Relaxed structures: MnAlGe

In MnAlGe, one Al atom in 8 was replaced by Si or Ga. All runs used one cell of 24 atoms, in which the atoms and the lattice relaxed.

Si substituting for Al in MnAlGe (P4/nmm), 1 in 8, spin-polarized, relaxed in r2SCAN (VASP):
{"group": "I4mm", "cell": {"a": 7.752, "c": 11.865}, "sites": [["Al", "2a", 0, 0, 0.6483], ["Al", "4b", 0, 0.5, 0.1504], ["Al", "8c", 0.248, 0.248, 0.8515], ["Ge", "2a", 0, 0, 0.3517], ["Ge", "2a", 0, 0, 0.8579], ["Ge", "4b", 0, 0.5, 0.3601], ["Ge", "8c", 0.2482, 0.2482, 0.6425], ["Mn", "8d", 0, 0.2471, 0.4988], ["Mn", "8d", 0, 0.25, 0.0025], ["Si", "2a", 0, 0, 0.1398]]}

Si substituting for Al in MnAlGe (P4/nmm), 1 in 8, spin-polarized, relaxed in PBEsol (GPAW):
{"group": "I4mm", "cell": {"a": 7.776, "c": 11.413}, "sites": [["Al", "2a", 0, 0, 0.6489], ["Al", "4b", 0, 0.5, 0.1454], ["Al", "8c", 0.2467, 0.2467, 0.8565], ["Ge", "2a", 0, 0, 0.3493], ["Ge", "2a", 0, 0, 0.8692], ["Ge", "4b", 0, 0.5, 0.367], ["Ge", "8c", 0.2476, 0.2476, 0.6367], ["Mn", "8d", 0, 0.2431, 0.4973], ["Mn", "8d", 0, 0.2503, 0.0048], ["Si", "2a", 0, 0, 0.1267]]}

Ga substituting for Al in MnAlGe (P4/nmm), 1 in 8, spin-polarized, relaxed in r2SCAN (VASP):
{"group": "I4mm", "cell": {"a": 7.735, "c": 11.928}, "sites": [["Al", "2a", 0, 0, 0.649], ["Al", "4b", 0, 0.5, 0.1497], ["Al", "8c", 0.2491, 0.2491, 0.8505], ["Ga", "2a", 0, 0, 0.15], ["Ge", "2a", 0, 0, 0.3587], ["Ge", "2a", 0, 0, 0.8588], ["Ge", "4b", 0, 0.5, 0.359], ["Ge", "8c", 0.2484, 0.2484, 0.6412], ["Mn", "8d", 0, 0.2497, 0.4994], ["Mn", "8d", 0, 0.2504, 0.0004]]}

Ga substituting for Al in MnAlGe (P4/nmm), 1 in 8, spin-polarized, relaxed in PBEsol (GPAW):
{"group": "I4mm", "cell": {"a": 7.726, "c": 11.646}, "sites": [["Al", "2a", 0, 0, 0.6457], ["Al", "4b", 0, 0.5, 0.1462], ["Al", "8c", 0.2491, 0.2491, 0.8536], ["Ga", "2a", 0, 0, 0.1486], ["Ge", "2a", 0, 0, 0.3631], ["Ge", "2a", 0, 0, 0.8622], ["Ge", "4b", 0, 0.5, 0.3631], ["Ge", "8c", 0.2485, 0.2485, 0.6372], ["Mn", "8d", 0, 0.2491, 0.0005], ["Mn", "8d", 0, 0.2497, 0.4993]]}
